Relaxed structures: PtPd

In PtPd, every Pd atom was replaced by Rh or Ir. Each began in the structure of PtPd, and the atoms and the lattice relaxed within its symmetry.

PtPd (Pmmn), relaxed in rev-vdW-DF2 (VASP):
{"group": "Pmmn", "origin": 2, "cell": {"a": 2.765, "b": 3.933, "c": 5.564}, "sites": [["Pd", "2a", 0.25, 0.25, 0.875], ["Pt", "2a", 0.25, 0.25, 0.3755]]}

PtPd (Pmmn), relaxed in BEEF-vdW (VASP):
{"group": "Pmmn", "origin": 2, "cell": {"a": 2.798, "b": 3.993, "c": 5.654}, "sites": [["Pd", "2a", 0.25, 0.25, 0.8746], ["Pt", "2a", 0.25, 0.25, 0.3764]]}

PtPd (Pmmn), relaxed in r2SCAN+SOC (our DFT code):
{"group": "Pmmn", "origin": 2, "cell": {"a": 2.762, "b": 3.927, "c": 5.56}, "sites": [["Pd", "2a", 0.25, 0.25, 0.8745], ["Pt", "2a", 0.25, 0.25, 0.3761]]}

PtPd (Pmmn), relaxed in HSE06 (our DFT code):
{"group": "Pmmn", "origin": 2, "cell": {"a": 2.747, "b": 3.912, "c": 5.565}, "sites": [["Pd", "2a", 0.25, 0.25, 0.8744], ["Pt", "2a", 0.25, 0.25, 0.3766]]}

PtPd (Pmmn), relaxed in HISS (our DFT code):
{"group": "Pmmn", "origin": 2, "cell": {"a": 2.738, "b": 3.896, "c": 5.571}, "sites": [["Pd", "2a", 0.25, 0.25, 0.8743], ["Pt", "2a", 0.25, 0.25, 0.3771]]}

PtRh (Pmmn), relaxed in r2SCAN+SOC (our DFT code):
{"group": "Pmmn", "origin": 2, "cell": {"a": 2.74, "b": 3.862, "c": 5.486}, "sites": [["Pt", "2a", 0.25, 0.25, 0.3702], ["Rh", "2a", 0.25, 0.25, 0.8802]]}

PtRh (Pmmn), relaxed in HISS (our DFT code):
{"group": "Pmmn", "origin": 2, "cell": {"a": 2.71, "b": 3.834, "c": 5.459}, "sites": [["Pt", "2a", 0.25, 0.25, 0.3693], ["Rh", "2a", 0.25, 0.25, 0.8815]]}

PtIr (Pmmn), relaxed in rev-vdW-DF2 (VASP):
{"group": "Pmmn", "origin": 2, "cell": {"a": 2.768, "b": 3.887, "c": 5.535}, "sites": [["Ir", "2a", 0.25, 0.25, 0.8841], ["Pt", "2a", 0.25, 0.25, 0.3715]]}

PtIr (Pmmn), relaxed in BEEF-vdW (VASP):
{"group": "Pmmn", "origin": 2, "cell": {"a": 2.79, "b": 3.915, "c": 5.589}, "sites": [["Ir", "2a", 0.25, 0.25, 0.885], ["Pt", "2a", 0.25, 0.25, 0.371]]}

PtIr (Pmmn), relaxed in r2SCAN+SOC (our DFT code):
{"group": "Pmmn", "origin": 2, "cell": {"a": 2.76, "b": 3.873, "c": 5.52}, "sites": [["Ir", "2a", 0.25, 0.25, 0.8842], ["Pt", "2a", 0.25, 0.25, 0.3717]]}

PtIr (Pmmn), relaxed in HSE06 (our DFT code):
{"group": "Pmmn", "origin": 2, "cell": {"a": 2.744, "b": 3.859, "c": 5.494}, "sites": [["Ir", "2a", 0.25, 0.25, 0.8854], ["Pt", "2a", 0.25, 0.25, 0.3705]]}

PtIr (Pmmn), relaxed in HISS (our DFT code):
{"group": "Pmmn", "origin": 2, "cell": {"a": 2.73, "b": 3.85, "c": 5.474}, "sites": [["Ir", "2a", 0.25, 0.25, 0.8856], ["Pt", "2a", 0.25, 0.25, 0.3702]]}
